Relaxed structures: Pt2Cu3

Biaxial strain was applied to Pt2Cu3 in the (11-20) plane. Positive strain is tensile. Indices refer to the conventional cell of the ordered crystal (R-3m). On the cubic axes of the simpler crystal in which Cu and Pt aren't told apart, (11-20) is of the type {110}. The atoms and the rest of the lattice relaxed, so that the only stress is the imposed one.

Pt2Cu3 (R-3m), relaxed in PBE (Quantum ESPRESSO) (doubtful):
{"group": "R-3m", "cell": {"a": 2.704, "c": 32.279}, "sites": [["Cu", "3a", 0, 0, 0], ["Cu", "6c", 0, 0, 0.3952], ["Pt", "6c", 0, 0, 0.2047]]}

Pt2Cu3 (R-3m), -1% biaxial strain in the (11-20) plane, relaxed in PBE (Quantum ESPRESSO) (doubtful):
{"group": "C2/m", "cell": {"a": 4.638, "b": 2.727, "c": 10.767, "beta": 98.25}, "sites": [["Cu", "2a", 0, 0, 0], ["Cu", "4i", 0.1035, 0.5, 0.8149], ["Pt", "4i", 0.2032, 0, 0.6141]]}

Pt2Cu3 (R-3m), +1% biaxial strain in the (11-20) plane, relaxed in PBE (Quantum ESPRESSO) (doubtful):
{"group": "C2/m", "cell": {"a": 4.731, "b": 2.686, "c": 10.985, "beta": 98.25}, "sites": [["Cu", "2a", 0, 0, 0], ["Cu", "4i", 0.1061, 0.5, 0.8138], ["Pt", "4i", 0.2063, 0, 0.6139]]}

Pt2Cu3 (R-3m), +2% biaxial strain in the (11-20) plane, relaxed in PBE (Quantum ESPRESSO) (doubtful):
{"group": "C2/m", "cell": {"a": 4.778, "b": 2.668, "c": 11.093, "beta": 98.25}, "sites": [["Cu", "2a", 0, 0, 0], ["Cu", "4i", 0.1076, 0.5, 0.8133], ["Pt", "4i", 0.2084, 0, 0.6138]]}

Pt2Cu3 (R-3m), +2% biaxial strain in the (11-20) plane, other dimensions held, relaxed in PBE (Quantum ESPRESSO) (doubtful):
{"group": "C2/m", "cell": {"a": 4.778, "b": 2.705, "c": 11.093, "beta": 98.25}, "sites": [["Cu", "2a", 0, 0, 0], ["Cu", "4i", 0.1061, 0.5, 0.813], ["Pt", "4i", 0.2066, 0, 0.6136]]}
